Computed properties of CSi3O8 (P3)

CSi3O8 was derived from GeSi3O8 (P3; itself made from SiO2 by substitution) by replacing Ge by C.

The geometry is from r2SCAN (VASP, 520 eV cutoff) under symmetry constraints. Single-point runs followed with the hybrid HSE06 (VASP).

Computing times, on virtual CPUs of a shared server
Method | k-points | One run
r2SCAN (VASP) | 6×6×3 | not given
r2SCAN (GPAW) | 6×6×3 | 5.5 min on 4 CPUs
HSE06 (VASP) | 3×3×2 | not given
One run is the wall time to compute the 12-atom cell from scratch, at fixed geometry with those k-points, plus any analysis of its bands, orbitals and charges, which differs between methods.

A machine-learned potential finds that this structure, once disturbed, distorts and gains at least 26 meV per atom. The HSE06 k-mesh misses a band edge, which was reached by a step of 0.12 eV along the r2SCAN bands. The formation energy's elemental references include diamond-cubic C.

The crystal is trigonal (P3). Its primitive cell in extended XYZ format, in Å:
12
Lattice="4.6986 0 0 -2.3493 4.0691 0 0 0 8.2651" pbc="T T T"
O 3.844 1.481 0.06
O 0.834 1.695 4.043
O 0.464 3.944 4.043
O 1.494 2.588 0.06
O -1.299 2.499 4.043
O 2.349 1.356 6.144
O 0 2.713 2.229
O 1.71 0 0.06
Si 2.349 1.356 7.744
Si 2.349 1.356 4.542
Si 0 2.713 0.637
C 0 2.713 3.588

Property | Method and value
Band gap (eV) | r2SCAN gives 6.33, HSE06 gives 7.61
Formation energy (eV/atom) | r2SCAN gives −2.452
Volume per atom (Å³) | r2SCAN gives 13.17
Harmonic-mean electron mass (m_e) | r2SCAN gives 0.567

In r2SCAN the gap is indirect; the valence edge is mainly O p; the conduction edge is mainly O s and Si s. Local-orbital PBE in the program GPAW disagrees on the harmonic-mean electron mass, giving 3.661 m_e. TASK in the program GPAW has no result, as it didn't converge within the allowed steps.

At 0 K, the machine-learned potential SevenNet-l3i5 finds it unstable, with imaginary vibration at the zone centre (down to 94i cm⁻¹).